Orthorhombic TaNbCo3Ni3 from first principles

TaNbCo3Ni3 was built from TaMoCo3Ni3 (Amm2; itself made from TaMoCo6 by substitution) by replacing Mo by Nb.

r2SCAN: meta-GGA DFT (our DFT code), gave the structure
PBEsol: plane-wave DFT (our DFT code), relaxed for itself
PBEsol+SOC: plane-wave DFT (VASP), at the r2SCAN geometry
PET-OMat-S: machine-learned potential, relaxed for itself

Computing times, on virtual CPUs of a shared AMD EPYC server
Method | k-points | One run
r2SCAN (our DFT code) | 9×8×8 | 2.1 min on 2 CPUs
PBEsol (our DFT code) | 9×8×8 | 2.1 min on 1 CPU
PBEsol+SOC (VASP) | 9×8×8 | not given
rMS-RPBEl (VASP) | 9×8×8 | not given
PET-OMat-S | n/a | under 1 s on 1 CPU
One run is the wall time to compute the 8-atom cell from scratch, at fixed geometry with those k-points, plus any analysis of its bands, orbitals and charges, which differs between methods.

r2SCAN tends to overstate a metal's moments. The density of states is a broadened average over interpolated bands, and can be 20% or more from the value at the Fermi level itself. The spins were started parallel, and another order may lie lower.

The crystal is orthorhombic (Amm2). Its primitive cell in POSCAR format:
TaNbCo3Ni3
1.0
4.191 0 0
0 2.5538 4.4743
0 -2.5538 4.4743
Co Ni Nb Ta
3 3 1 1
Direct
0 0.8374 0.3218
0 0.3218 0.8374
0.5 0.1601 0.1601
0 0.8406 0.8406
0.5 0.1629 0.6793
0.5 0.6793 0.1629
0 0.3285 0.3285
0.5 0.6694 0.6694

At 0 K, PBEsol finds no imaginary vibration at the zone centre.

Property | r2SCAN | PBEsol | PBEsol+SOC | PET-OMat-S
Formation energy (eV/atom) | −0.197 | −0.315 | n/a | −0.268
Spin moment per atom (μB) | 0.26 | 0.07 | 0.08 | n/a
Volume per atom (Å³) | 11.97 | 11.69 | n/a | 12.14
Bulk modulus (GPa) | 207 | 255 | n/a | 224
Density of states at E_F (states/eV per atom) | 0.54 | 0.73 | 0.73 | n/a
Shear modulus (GPa) | 97 | 114 | n/a | 100
Debye temperature from elasticity (K) | 434 | 470 | n/a | 441
Highest phonon at Γ (cm⁻¹) | n/a | 293 | n/a | 276

It has no band gap in r2SCAN, and the states at the Fermi level are mainly Co d and Ni d.